Crystal record: Ca3SnPb2Hg3O6Cl6 (Cm)

This crystal was built from BaPbHgO2Br2 (Cm) by replacing Br by Cl, then replacing Ba by Ca, then replacing 33.3% of the Pb by Sn in an ordered pattern.

The geometry is from HSE06 (our DFT code, 420 eV cutoff) under symmetry constraints. Values from r2SCAN (our DFT code) and the machine-learned potential MACE-MPA-0 follow a separate relaxation.

Computing times, on virtual CPUs of a shared AMD EPYC server
Method | k-points | One run
HSE06 (our DFT code) | 3×3×3 | 89 s on 4 CPUs
r2SCAN (our DFT code) | 3×3×3 | 2.2 min on 1 CPU
SCAN (VASP) | 3×3×3 | not given
HSE12s (our DFT code) | 2×2×2 | 56 s on 2 CPUs
MACE-MPA-0 | n/a | under 1 s on 1 CPU
One run is the wall time to compute the 21-atom cell from scratch, at fixed geometry with those k-points, plus any analysis of its bands, orbitals and charges, which differs between methods.

Spin-orbit coupling is left out of the properties listed below, though the crystal holds Hg and Pb.

data_Ca3SnPb2Hg3O6Cl6
_symmetry_space_group_name_H-M 'Cm'
_symmetry_Int_Tables_number 8
_cell_length_a 12.045
_cell_length_b 11.181
_cell_length_c 7.704
_cell_angle_alpha 90
_cell_angle_beta 122
_cell_angle_gamma 90
loop_
_atom_site_label
_atom_site_fract_x
_atom_site_fract_y
_atom_site_fract_z
O1 0.6211 0 0.1881
O2 0.1187 0.1671 0.1855
O3 0.9955 0 0.331
O4 0.4907 0.1532 0.3183
Cl1 0.4334 0 0.6724
Cl2 0.438 0.3293 0.669
Cl3 0.272 0 0.9091
Cl4 0.2855 0.3301 0.9367
Ca1 0.9863 0 0.0073
Ca2 0.4899 0.1669 0.0015
Hg1 0.8089 0 0.2637
Hg2 0.3037 0.1599 0.2524
Sn1 0.6133 0 0.4645
Pb1 0.1186 0.1712 0.4926

Property | Method and value
Band gap (eV) | HSE06 gives 3.26, r2SCAN gives 2.63
Formation energy (eV/atom) | HSE06 gives −1.566, r2SCAN gives −1.727, MACE-MPA-0 gives −1.643
Volume per atom (Å³) | HSE06 gives 20.95, r2SCAN gives 20.70, MACE-MPA-0 gives 21.51
Bulk modulus (GPa) | MACE-MPA-0 gives 39

In HSE06 the gap is direct in this ordered cell.

At 0 K, PBEsol in our DFT code finds no imaginary vibration at the zone centre. Its HSE06 energy of mixing from CaPbHgO2Cl2 and CaSnHgO2Cl2 in the Cm structure is −4 meV/atom.